Relaxed structures: CdPbSSe

In CdPbSSe, every Pb atom was replaced by Zn or Sn. Each began in the structure of CdPbSSe, and the atoms and the lattice relaxed within its symmetry.

CdPbSSe (P-6m2), relaxed in HSE06 (our DFT code):
{"group": "P-6m2", "cell": {"a": 4.056, "c": 13.977}, "sites": [["Cd", "2g", 0, 0, 0.3885], ["Pb", "2g", 0, 0, 0.1314], ["S", "1c", "1/3", "2/3", 0], ["S", "1d", "1/3", "2/3", 0.5], ["Se", "2i", "2/3", "1/3", 0.2736]]}

CdPbSSe (P-6m2), relaxed in PBEsol (our DFT code):
{"group": "P-6m2", "cell": {"a": 4.016, "c": 13.826}, "sites": [["Cd", "2g", 0, 0, 0.3893], ["Pb", "2g", 0, 0, 0.1317], ["S", "1c", "1/3", "2/3", 0], ["S", "1d", "1/3", "2/3", 0.5], ["Se", "2i", "2/3", "1/3", 0.2748]]}

CdPbSSe (P-6m2), relaxed in r2SCAN (our DFT code):
{"group": "P-6m2", "cell": {"a": 4.056, "c": 13.996}, "sites": [["Cd", "2g", 0, 0, 0.3888], ["Pb", "2g", 0, 0, 0.1317], ["S", "1c", "1/3", "2/3", 0], ["S", "1d", "1/3", "2/3", 0.5], ["Se", "2i", "2/3", "1/3", 0.2741]]}

CdPbSSe (P-6m2), relaxed in PBEsol+U (VASP):
{"group": "P-6m2", "cell": {"a": 4.017, "c": 13.822}, "sites": [["Cd", "2g", 0, 0, 0.3889], ["Pb", "2g", 0, 0, 0.1314], ["S", "1c", "1/3", "2/3", 0], ["S", "1d", "1/3", "2/3", 0.5], ["Se", "2i", "2/3", "1/3", 0.274]]}

CdPbSSe (P-6m2), relaxed in r2SCAN+rVV10 (our DFT code):
{"group": "P-6m2", "cell": {"a": 4.029, "c": 13.951}, "sites": [["Cd", "2g", 0, 0, 0.3889], ["Pb", "2g", 0, 0, 0.1317], ["S", "1c", "1/3", "2/3", 0], ["S", "1d", "1/3", "2/3", 0.5], ["Se", "2i", "2/3", "1/3", 0.2742]]}

CdPbSSe (P-6m2), relaxed in mBEEF (VASP):
{"group": "P-6m2", "cell": {"a": 4.078, "c": 13.994}, "sites": [["Cd", "2g", 0, 0, 0.3877], ["Pb", "2g", 0, 0, 0.1311], ["S", "1c", "1/3", "2/3", 0], ["S", "1d", "1/3", "2/3", 0.5], ["Se", "2i", "2/3", "1/3", 0.2721]]}

CdPbSSe (P-6m2), relaxed in HISS+SOC (our DFT code):
{"group": "P-6m2", "cell": {"a": 4.034, "c": 13.935}, "sites": [["Cd", "2g", 0, 0, 0.3884], ["Pb", "2g", 0, 0, 0.1313], ["S", "1c", "1/3", "2/3", 0], ["S", "1d", "1/3", "2/3", 0.5], ["Se", "2i", "2/3", "1/3", 0.2735]]}

CdPbSSe (P-6m2), relaxed in rev-vdW-DF2 (CP2K):
{"group": "P-6m2", "cell": {"a": 4.099, "c": 14.139}, "sites": [["Cd", "2g", 0, 0, 0.39], ["Pb", "2g", 0, 0, 0.1325], ["S", "1c", "1/3", "2/3", 0], ["S", "1d", "1/3", "2/3", 0.5], ["Se", "2i", "2/3", "1/3", 0.2761]]}

CdZnSSe (P-6m2), unstable to distortion according to a learned potential, relaxed in HSE06 (our DFT code):
{"group": "P-6m2", "cell": {"a": 3.807, "c": 12.641}, "sites": [["Cd", "2g", 0, 0, 0.3715], ["S", "1c", "1/3", "2/3", 0], ["S", "1d", "1/3", "2/3", 0.5], ["Se", "2i", "2/3", "1/3", 0.2317], ["Zn", "2g", 0, 0, 0.114]]}

CdZnSSe (P-6m2), unstable to distortion according to a learned potential, relaxed in PBEsol (our DFT code):
{"group": "P-6m2", "cell": {"a": 3.771, "c": 12.483}, "sites": [["Cd", "2g", 0, 0, 0.3713], ["S", "1c", "1/3", "2/3", 0], ["S", "1d", "1/3", "2/3", 0.5], ["Se", "2i", "2/3", "1/3", 0.2303], ["Zn", "2g", 0, 0, 0.1131]]}

CdZnSSe (P-6m2), unstable to distortion according to a learned potential, relaxed in r2SCAN (our DFT code):
{"group": "P-6m2", "cell": {"a": 3.801, "c": 12.629}, "sites": [["Cd", "2g", 0, 0, 0.3712], ["S", "1c", "1/3", "2/3", 0], ["S", "1d", "1/3", "2/3", 0.5], ["Se", "2i", "2/3", "1/3", 0.2309], ["Zn", "2g", 0, 0, 0.1135]]}

CdZnSSe (P-6m2), unstable to distortion according to a learned potential, relaxed in PBEsol+U (VASP):
{"group": "P-6m2", "cell": {"a": 3.755, "c": 12.46}, "sites": [["Cd", "2g", 0, 0, 0.3702], ["S", "1c", "1/3", "2/3", 0], ["S", "1d", "1/3", "2/3", 0.5], ["Se", "2i", "2/3", "1/3", 0.2279], ["Zn", "2g", 0, 0, 0.1123]]}

CdZnSSe (P-6m2), unstable to distortion according to a learned potential, relaxed in r2SCAN+rVV10 (our DFT code):
{"group": "P-6m2", "cell": {"a": 3.781, "c": 12.586}, "sites": [["Cd", "2g", 0, 0, 0.3712], ["S", "1c", "1/3", "2/3", 0], ["S", "1d", "1/3", "2/3", 0.5], ["Se", "2i", "2/3", "1/3", 0.2309], ["Zn", "2g", 0, 0, 0.1134]]}

CdZnSSe (P-6m2), unstable to distortion according to a learned potential, relaxed in mBEEF (VASP):
{"group": "P-6m2", "cell": {"a": 3.816, "c": 12.665}, "sites": [["Cd", "2g", 0, 0, 0.371], ["S", "1c", "1/3", "2/3", 0], ["S", "1d", "1/3", "2/3", 0.5], ["Se", "2i", "2/3", "1/3", 0.2311], ["Zn", "2g", 0, 0, 0.1141]]}

CdZnSSe (P-6m2), unstable to distortion according to a learned potential, relaxed in HISS+SOC (our DFT code):
{"group": "P-6m2", "cell": {"a": 3.791, "c": 12.59}, "sites": [["Cd", "2g", 0, 0, 0.3715], ["S", "1c", "1/3", "2/3", 0], ["S", "1d", "1/3", "2/3", 0.5], ["Se", "2i", "2/3", "1/3", 0.2319], ["Zn", "2g", 0, 0, 0.114]]}

CdZnSSe (P-6m2), unstable to distortion according to a learned potential, relaxed in rev-vdW-DF2 (CP2K):
{"group": "P-6m2", "cell": {"a": 3.834, "c": 12.712}, "sites": [["Cd", "2g", 0, 0, 0.3715], ["S", "1c", "1/3", "2/3", 0], ["S", "1d", "1/3", "2/3", 0.5], ["Se", "2i", "2/3", "1/3", 0.2309], ["Zn", "2g", 0, 0, 0.1136]]}

CdSnSSe (P-6m2), unstable to distortion according to a learned potential, relaxed in HSE06 (our DFT code):
{"group": "P-6m2", "cell": {"a": 4.007, "c": 13.844}, "sites": [["Cd", "2g", 0, 0, 0.3867], ["S", "1c", "1/3", "2/3", 0], ["S", "1d", "1/3", "2/3", 0.5], ["Se", "2i", "2/3", "1/3", 0.2673], ["Sn", "2g", 0, 0, 0.1291]]}

CdSnSSe (P-6m2), unstable to distortion according to a learned potential, relaxed in PBEsol (our DFT code):
{"group": "P-6m2", "cell": {"a": 3.966, "c": 13.695}, "sites": [["Cd", "2g", 0, 0, 0.3874], ["S", "1c", "1/3", "2/3", 0], ["S", "1d", "1/3", "2/3", 0.5], ["Se", "2i", "2/3", "1/3", 0.2678], ["Sn", "2g", 0, 0, 0.1292]]}

CdSnSSe (P-6m2), unstable to distortion according to a learned potential, relaxed in r2SCAN (our DFT code):
{"group": "P-6m2", "cell": {"a": 4.005, "c": 13.865}, "sites": [["Cd", "2g", 0, 0, 0.387], ["S", "1c", "1/3", "2/3", 0], ["S", "1d", "1/3", "2/3", 0.5], ["Se", "2i", "2/3", "1/3", 0.2675], ["Sn", "2g", 0, 0, 0.1293]]}

CdSnSSe (P-6m2), unstable to distortion according to a learned potential, relaxed in PBEsol+U (VASP):
{"group": "P-6m2", "cell": {"a": 3.968, "c": 13.695}, "sites": [["Cd", "2g", 0, 0, 0.3871], ["S", "1c", "1/3", "2/3", 0], ["S", "1d", "1/3", "2/3", 0.5], ["Se", "2i", "2/3", "1/3", 0.2669], ["Sn", "2g", 0, 0, 0.1288]]}

CdSnSSe (P-6m2), unstable to distortion according to a learned potential, relaxed in r2SCAN+rVV10 (our DFT code):
{"group": "P-6m2", "cell": {"a": 3.979, "c": 13.827}, "sites": [["Cd", "2g", 0, 0, 0.3872], ["S", "1c", "1/3", "2/3", 0], ["S", "1d", "1/3", "2/3", 0.5], ["Se", "2i", "2/3", "1/3", 0.2677], ["Sn", "2g", 0, 0, 0.1294]]}

CdSnSSe (P-6m2), unstable to distortion according to a learned potential, relaxed in mBEEF (VASP):
{"group": "P-6m2", "cell": {"a": 4.027, "c": 13.852}, "sites": [["Cd", "2g", 0, 0, 0.3858], ["S", "1c", "1/3", "2/3", 0], ["S", "1d", "1/3", "2/3", 0.5], ["Se", "2i", "2/3", "1/3", 0.2657], ["Sn", "2g", 0, 0, 0.1284]]}

CdSnSSe (P-6m2), unstable to distortion according to a learned potential, relaxed in HISS+SOC (our DFT code):
{"group": "P-6m2", "cell": {"a": 3.993, "c": 13.81}, "sites": [["Cd", "2g", 0, 0, 0.3869], ["S", "1c", "1/3", "2/3", 0], ["S", "1d", "1/3", "2/3", 0.5], ["Se", "2i", "2/3", "1/3", 0.2678], ["Sn", "2g", 0, 0, 0.1293]]}

CdSnSSe (P-6m2), unstable to distortion according to a learned potential, relaxed in rev-vdW-DF2 (CP2K):
{"group": "P-6m2", "cell": {"a": 4.05, "c": 14.007}, "sites": [["Cd", "2g", 0, 0, 0.3881], ["S", "1c", "1/3", "2/3", 0], ["S", "1d", "1/3", "2/3", 0.5], ["Se", "2i", "2/3", "1/3", 0.2699], ["Sn", "2g", 0, 0, 0.1302]]}

CdSnSSe (P-6m2), held on the lattice of CdPbSSe, relaxed in HSE06 (our DFT code):
{"group": "P-6m2", "cell": {"a": 4.056, "c": 13.977}, "sites": [["Cd", "2g", 0, 0, 0.3866], ["S", "1c", "1/3", "2/3", 0], ["S", "1d", "1/3", "2/3", 0.5], ["Se", "2i", "2/3", "1/3", 0.2674], ["Sn", "2g", 0, 0, 0.1291]]}

CdSnSSe (P-6m2), held on the lattice of CdPbSSe, relaxed in PBEsol (our DFT code):
{"group": "P-6m2", "cell": {"a": 4.016, "c": 13.826}, "sites": [["Cd", "2g", 0, 0, 0.3874], ["S", "1c", "1/3", "2/3", 0], ["S", "1d", "1/3", "2/3", 0.5], ["Se", "2i", "2/3", "1/3", 0.268], ["Sn", "2g", 0, 0, 0.1292]]}

CdSnSSe (P-6m2), held on the lattice of CdPbSSe, relaxed in r2SCAN (our DFT code):
{"group": "P-6m2", "cell": {"a": 4.056, "c": 13.997}, "sites": [["Cd", "2g", 0, 0, 0.3869], ["S", "1c", "1/3", "2/3", 0], ["S", "1d", "1/3", "2/3", 0.5], ["Se", "2i", "2/3", "1/3", 0.2677], ["Sn", "2g", 0, 0, 0.1294]]}

CdSnSSe (P-6m2), held on the lattice of CdPbSSe, relaxed in PBEsol+U (VASP):
{"group": "P-6m2", "cell": {"a": 4.017, "c": 13.822}, "sites": [["Cd", "2g", 0, 0, 0.387], ["S", "1c", "1/3", "2/3", 0], ["S", "1d", "1/3", "2/3", 0.5], ["Se", "2i", "2/3", "1/3", 0.2671], ["Sn", "2g", 0, 0, 0.1289]]}

CdSnSSe (P-6m2), held on the lattice of CdPbSSe, relaxed in r2SCAN+rVV10 (our DFT code):
{"group": "P-6m2", "cell": {"a": 4.029, "c": 13.95}, "sites": [["Cd", "2g", 0, 0, 0.3871], ["S", "1c", "1/3", "2/3", 0], ["S", "1d", "1/3", "2/3", 0.5], ["Se", "2i", "2/3", "1/3", 0.2679], ["Sn", "2g", 0, 0, 0.1295]]}

CdSnSSe (P-6m2), held on the lattice of CdPbSSe, relaxed in mBEEF (VASP):
{"group": "P-6m2", "cell": {"a": 4.078, "c": 13.997}, "sites": [["Cd", "2g", 0, 0, 0.3857], ["S", "1c", "1/3", "2/3", 0], ["S", "1d", "1/3", "2/3", 0.5], ["Se", "2i", "2/3", "1/3", 0.2656], ["Sn", "2g", 0, 0, 0.1283]]}

CdSnSSe (P-6m2), held on the lattice of CdPbSSe, relaxed in HISS+SOC (our DFT code):
{"group": "P-6m2", "cell": {"a": 4.034, "c": 13.934}, "sites": [["Cd", "2g", 0, 0, 0.3868], ["S", "1c", "1/3", "2/3", 0], ["S", "1d", "1/3", "2/3", 0.5], ["Se", "2i", "2/3", "1/3", 0.2679], ["Sn", "2g", 0, 0, 0.1293]]}

CdSnSSe (P-6m2), held on the lattice of CdPbSSe, relaxed in rev-vdW-DF2 (CP2K):
{"group": "P-6m2", "cell": {"a": 4.099, "c": 14.14}, "sites": [["Cd", "2g", 0, 0, 0.388], ["S", "1c", "1/3", "2/3", 0], ["S", "1d", "1/3", "2/3", 0.5], ["Se", "2i", "2/3", "1/3", 0.2701], ["Sn", "2g", 0, 0, 0.1303]]}
